Relaxed structures: TaNbW2Se8

In TaNbW2Se8, a fraction x of the Se atoms was replaced by S. Every composition used one cell of 12 atoms with 8 of these sites, and the atoms and the lattice relaxed.

TaNbW2Se6S2 (Pm), relaxed in PBE+D3(BJ) (GPAW):
{"group": "Pm", "cell": {"a": 5.743, "b": 3.315, "c": 12.545, "beta": 90.03}, "sites": [["Nb", "1b", 0.1658, 0.5, 0.5028], ["S", "1b", 0.1663, 0.5, 0.122], ["S", "1b", 0.8336, 0.5, 0.6259], ["Se", "1a", 0.3345, 0, 0.6396], ["Se", "1a", 0.3346, 0, 0.366], ["Se", "1a", 0.6654, 0, 0.1348], ["Se", "1a", 0.6658, 0, 0.8698], ["Se", "1b", 0.1655, 0.5, 0.8671], ["Se", "1b", 0.8343, 0.5, 0.3645], ["Ta", "1a", 0.6694, 0, 0.5034], ["W", "1a", 0.3288, 0, 0.002], ["W", "1b", 0.8361, 0.5, 0.0023]]}

TaNbW2Se3S5 (Pm), relaxed in PBE+D3(BJ) (GPAW):
{"group": "Pm", "cell": {"a": 5.665, "b": 3.271, "c": 12.287, "beta": 90.55}, "sites": [["Nb", "1b", 0.8357, 0.5, 0.496], ["S", "1a", 0.3231, 0, 0.879], ["S", "1a", 0.6731, 0, 0.3662], ["S", "1a", 0.6774, 0, 0.6249], ["S", "1b", 0.1714, 0.5, 0.3706], ["S", "1b", 0.8282, 0.5, 0.1243], ["Se", "1a", 0.3271, 0, 0.1404], ["Se", "1b", 0.1781, 0.5, 0.6374], ["Se", "1b", 0.8211, 0.5, 0.8625], ["Ta", "1a", 0.3483, 0, 0.4954], ["W", "1a", 0.6585, 0, 0.0017], ["W", "1b", 0.1581, 0.5, 0.0014]]}

TaNbW2SeS7 (Pm), relaxed in PBE+D3(BJ) (GPAW):
{"group": "Pm", "cell": {"a": 5.619, "b": 3.239, "c": 12.091, "beta": 90.03}, "sites": [["Nb", "1b", 0.8308, 0.5, 0.5014], ["S", "1a", 0.3326, 0, 0.868], ["S", "1a", 0.3335, 0, 0.1238], ["S", "1a", 0.666, 0, 0.3696], ["S", "1a", 0.6666, 0, 0.6332], ["S", "1b", 0.1664, 0.5, 0.6318], ["S", "1b", 0.1666, 0.5, 0.3707], ["S", "1b", 0.8338, 0.5, 0.8706], ["Se", "1b", 0.8337, 0.5, 0.1373], ["Ta", "1a", 0.3367, 0, 0.5014], ["W", "1a", 0.6636, 0, 0.996], ["W", "1b", 0.1696, 0.5, 0.9962]]}

TaNbW2S8 (Pmm2), relaxed in r2SCAN+D3(BJ) (VASP):
{"group": "Pmm2", "cell": {"a": 3.242, "b": 12.265, "c": 5.632}, "sites": [["Nb", "1d", 0.5, 0.5, 0.1726], ["S", "2g", 0, 0.125, 0.667], ["S", "2g", 0, 0.3698, 0.3332], ["S", "2h", 0.5, 0.125, 0.1668], ["S", "2h", 0.5, 0.3731, 0.8338], ["Ta", "1b", 0, 0.5, 0.6586], ["W", "1a", 0, 0, 0.3337], ["W", "1c", 0.5, 0, 0.8336]]}
